Trigonal In5N3P2 from first principles

The starting structure is that of InN (F-43m), with 2/5 of the N replaced by P in one ordered arrangement.

How was it computed?
r2SCAN: meta-GGA DFT (our DFT code), gave the structure
PBEsol: plane-wave DFT (our DFT code), relaxed for itself
PET-OMat-S: machine-learned potential, relaxed for itself

Computing times, on virtual CPUs of a shared AMD EPYC server
Method | k-points | One run
r2SCAN (our DFT code) | 9×9×9 | 2.1 min on 2 CPUs
r2SCAN (VASP) | 9×9×9 | not given
PBEsol (our DFT code) | 9×9×9 | 2 min on 1 CPU
r2SCAN+D3(BJ)-ATM (our DFT code) | 9×9×9 | 1.9 min on 1 CPU
HSE06 (our DFT code) | 9×9×9 | 5.6 min on 16 CPUs
PET-OMat-S | n/a | under 1 s on 1 CPU
One run is the wall time to compute the 10-atom cell from scratch, at fixed geometry with those k-points, plus any analysis of its bands, orbitals and charges, which differs between methods.

The formation energy's elemental references include orthorhombic P. The hardness isn't simulated, but is estimated as 0.151 times the shear modulus, by Teter's empirical rule. In tests on known covalent crystals, that was typically within 20% of the measured hardness, and at times 50% off. It leaves out the hardening of real samples by alloying, dopants and other defects.

Where are the atoms?
The crystal is trigonal (R3m). Its primitive cell in POSCAR format:
In5N3P2
1.0
1.8835 3.2624 0
-1.8835 3.2624 0
0 -2.1749 15.6746
N P In
3 2 5
Direct
0.9574 0.9574 0.8722
0.7424 0.7424 0.2271
0.3498 0.3498 0.0494
0.5566 0.5566 0.6699
0.1459 0.1459 0.4376
0.0036 0.0036 0.0109
0.6112 0.6112 0.8336
0.1992 0.1992 0.5975
0.7882 0.7882 0.3645
0.3958 0.3958 0.1874

What does the calculation predict?
Method | Formation energy (eV/atom) | Volume per atom (Å³) | Bulk modulus (GPa) | Vickers hardness estimate (GPa)
r2SCAN | −0.032 | 19.26 | n/a | n/a
PBEsol | 0.075 | 19.04 | 94 | 5.4
PET-OMat-S | 0.079 | 19.87 | 83 | 5.3

It has no band gap in r2SCAN. It has none in HSE06 either.

What is known of its stability?
At 0 K, PBEsol finds no imaginary vibration at the zone centre.